Relaxed structures: AlGaNSb

A uniaxial stress strained AlGaNSb along [001]. Positive strain is tensile. Indices refer to the conventional cell of the ordered crystal (Pc). The atoms and the rest of the lattice relaxed, so that the only stress is the imposed one.

AlGaNSb (Pc), unstable to distortion according to a learned potential, relaxed in PBE (VASP):
{"group": "Pc", "cell": {"a": 6.573, "b": 7.901, "c": 5.751, "beta": 90.81}, "sites": [["Al", "2a", 0.7221, 0.3678, 0.6102], ["Al", "2a", 0.9382, 0.3558, 0.1131], ["Ga", "2a", 0.5469, 0.1345, 0.0344], ["Ga", "2a", 0.913, 0.097, 0.6891], ["N", "2a", 0.8311, 0.4979, 0.3626], ["N", "2a", 0.849, 0.1302, 0.0557], ["Sb", "2a", 0.3438, 0.4009, 0.1965], ["Sb", "2a", 0.3518, 0.1588, 0.6051]]}

AlGaNSb (Pc), +0.5% uniaxial strain along [001], relaxed in PBE (VASP):
{"group": "Pc", "cell": {"a": 6.568, "b": 7.893, "c": 5.779, "beta": 90.86}, "sites": [["Al", "2a", 0.7226, 0.3679, 0.6102], ["Al", "2a", 0.9386, 0.3556, 0.1127], ["Ga", "2a", 0.5463, 0.1346, 0.033], ["Ga", "2a", 0.9128, 0.0968, 0.6894], ["N", "2a", 0.8315, 0.4976, 0.3625], ["N", "2a", 0.8488, 0.13, 0.0547], ["Sb", "2a", 0.3442, 0.4, 0.1987], ["Sb", "2a", 0.3512, 0.1588, 0.6055]]}

AlGaNSb (Pc), +1% uniaxial strain along [001], relaxed in PBE (VASP):
{"group": "Pc", "cell": {"a": 6.563, "b": 7.886, "c": 5.808, "beta": 90.93}, "sites": [["Al", "2a", 0.7229, 0.3682, 0.6103], ["Al", "2a", 0.9387, 0.3554, 0.1126], ["Ga", "2a", 0.5459, 0.1347, 0.0317], ["Ga", "2a", 0.9125, 0.0966, 0.6894], ["N", "2a", 0.8318, 0.4974, 0.3626], ["N", "2a", 0.8486, 0.1299, 0.0537], ["Sb", "2a", 0.3445, 0.3991, 0.2007], ["Sb", "2a", 0.3511, 0.1589, 0.6057]]}

AlGaNSb (Pc), +1.5% uniaxial strain along [001], relaxed in PBE (VASP):
{"group": "Pc", "cell": {"a": 6.559, "b": 7.879, "c": 5.837, "beta": 90.97}, "sites": [["Al", "2a", 0.7233, 0.3684, 0.6105], ["Al", "2a", 0.939, 0.3552, 0.1123], ["Ga", "2a", 0.5454, 0.1349, 0.0306], ["Ga", "2a", 0.9123, 0.0964, 0.6894], ["N", "2a", 0.832, 0.4971, 0.3627], ["N", "2a", 0.8483, 0.1297, 0.0529], ["Sb", "2a", 0.3448, 0.3986, 0.2023], ["Sb", "2a", 0.3509, 0.1589, 0.606]]}

AlGaNSb (Pc), +1.5% uniaxial strain along [001], other dimensions held, relaxed in PBE (VASP):
{"group": "Pc", "cell": {"a": 6.573, "b": 7.901, "c": 5.837, "beta": 90.83}, "sites": [["Al", "2a", 0.7239, 0.3685, 0.6107], ["Al", "2a", 0.9387, 0.3551, 0.112], ["Ga", "2a", 0.5456, 0.1346, 0.0309], ["Ga", "2a", 0.9121, 0.0962, 0.6892], ["N", "2a", 0.8321, 0.4972, 0.3626], ["N", "2a", 0.848, 0.1299, 0.0529], ["Sb", "2a", 0.3444, 0.398, 0.2021], ["Sb", "2a", 0.3513, 0.1591, 0.6062]]}
